Relaxed structures: Hf3Cu4Si4

In Hf3Cu4Si4, a fraction x of the Hf atoms was replaced by Ti. Every composition used one cell of 11 atoms with 3 of these sites, and the atoms and the lattice relaxed.

Hf3Cu4Si4 (Immm), relaxed in r2SCAN (VASP):
{"group": "Immm", "cell": {"a": 3.892, "b": 6.33, "c": 12.931}, "sites": [["Cu", "8l", 0, 0.3066, 0.3297], ["Hf", "2a", 0, 0, 0], ["Hf", "4j", 0, 0.5, 0.1243], ["Si", "4h", 0, 0.1919, 0.5], ["Si", "4i", 0, 0, 0.2154]]}

Hf3Cu4Si4 (Immm), relaxed in PBEsol (Quantum ESPRESSO):
{"group": "Immm", "cell": {"a": 3.88, "b": 6.298, "c": 12.885}, "sites": [["Cu", "8l", 0, 0.3068, 0.3299], ["Hf", "2a", 0, 0, 0], ["Hf", "4j", 0, 0.5, 0.1241], ["Si", "4h", 0, 0.1924, 0.5], ["Si", "4i", 0, 0, 0.2155]]}

Hf2TiCu4Si4 (Immm), relaxed in PBEsol (Quantum ESPRESSO):
{"group": "Immm", "cell": {"a": 3.88, "b": 6.214, "c": 12.8}, "sites": [["Cu", "8l", 0, 0.3049, 0.3287], ["Hf", "4j", 0, 0.5, 0.1236], ["Si", "4h", 0, 0.1988, 0.5], ["Si", "4i", 0, 0, 0.2114], ["Ti", "2a", 0, 0, 0]]}

HfTi2Cu4Si4 (Imm2), relaxed in PBEsol (Quantum ESPRESSO):
{"group": "Imm2", "cell": {"a": 3.818, "b": 6.242, "c": 12.644}, "sites": [["Cu", "4d", 0, 0.3035, 0.3281], ["Cu", "4d", 0, 0.306, 0.672], ["Hf", "2b", 0, 0.5, 0.1216], ["Si", "2a", 0, 0, 0.2157], ["Si", "2a", 0, 0, 0.7875], ["Si", "4d", 0, 0.1957, 0.4982], ["Ti", "2a", 0, 0, 0.0001], ["Ti", "2b", 0, 0.5, 0.8784]]}

Ti3Cu4Si4 (Immm), relaxed in PBEsol (Quantum ESPRESSO):
{"group": "Immm", "cell": {"a": 3.743, "b": 6.286, "c": 12.463}, "sites": [["Cu", "8l", 0, 0.3048, 0.3277], ["Si", "4h", 0, 0.1919, 0.5], ["Si", "4i", 0, 0, 0.2179], ["Ti", "2a", 0, 0, 0], ["Ti", "4j", 0, 0.5, 0.1192]]}
